Ti2Cl3Br3 (Amm2)

The starting structure is a calculated one from the Open Quantum Materials Database.

Structure relaxed by r2SCAN+D3(BJ) in the program VASP. Also run on that structure: the hybrid HSE06+D3(BJ) (VASP). Relaxed separately: rev-vdW-DF2 (VASP).

Computing times, on virtual CPUs of a shared Intel Xeon server
Method | k-points | One run
r2SCAN+D3(BJ) (VASP) | 7×7×7 | not given
rev-vdW-DF2 (VASP) | 7×7×7 | not given
rSCAN (VASP) | 7×7×7 | not given
HSE06+D3(BJ) (VASP) | 4×4×4 | not given
PBEsol+DMFT (w2dynamics) | 6×6×6 | 11 min on 8 CPUs
One run is the wall time to compute the 8-atom cell from scratch, at fixed geometry with those k-points, plus any analysis of its bands, orbitals and charges, which differs between methods. DMFT's k-points and times are for primitive cells, which can have fewer atoms, and one run covers its bands and all the iterations of its loop.

The formation energy's elemental references include the Br2 molecule. Optical values are for the mean permittivity over polarisations, from direct transitions, broadened by 0.1 eV or more, and lack excitons, local fields and phonons. They have a k-mesh of their own (10×10×10), which can leave them a few per cent off. The onset of absorption is not the band gap. In tests on known crystals, it was typically 23% too low in PBEsol and 8% too low in r2SCAN.

The crystal is orthorhombic (Amm2). Its primitive cell in JSON:
{"lattice_angstrom": [[0.0, -5.8107, 0.0], [-3.219, 0.0, 5.5391], [-3.219, 0.0, -5.5391]], "species": ["Cl", "Cl", "Cl", "Ti", "Ti", "Br", "Br", "Br"], "fractional": [[0.5, 0.2949, 0.2949], [0.0, 0.3127, 0.0086], [0.0, 0.0086, 0.3127], [0.7689, 0.0024, 0.0024], [0.2311, 0.0024, 0.0024], [0.0, 0.6725, 0.6725], [0.5, 0.0089, 0.6853], [0.5, 0.6853, 0.0089]]}

Band gap (eV): r2SCAN+D3(BJ) gives 0.43, HSE06+D3(BJ) gives 1.52, rev-vdW-DF2 gives 0.06
Formation energy (eV/atom): r2SCAN+D3(BJ) gives −1.780, rev-vdW-DF2 gives −1.659
Volume per atom (Å³): r2SCAN+D3(BJ) gives 25.90, rev-vdW-DF2 gives 25.77
Onset of strong absorption (10 per μm), in eV: r2SCAN+D3(BJ) gives 1.14, rev-vdW-DF2 gives 0.84

In r2SCAN+D3(BJ) the valence edge is mainly Ti d; the conduction edge is mainly Ti d. BEEF-vdW in the program VASP disagrees on the volume per atom, giving 29.36 Å³. Dynamical mean-field theory (PBEsol+DMFT in w2dynamics; U = 4.6 eV and J = 0.57 eV on Ti d; a static U of 3 eV on Br p and 4 eV on Cl p) describes the paramagnet at 600 K. Such results depend on U and J, and some true Mott insulators stay metals. The paramagnet is a Fermi liquid. It has a mass enhancement of 1.6 and no large unscreened d moment.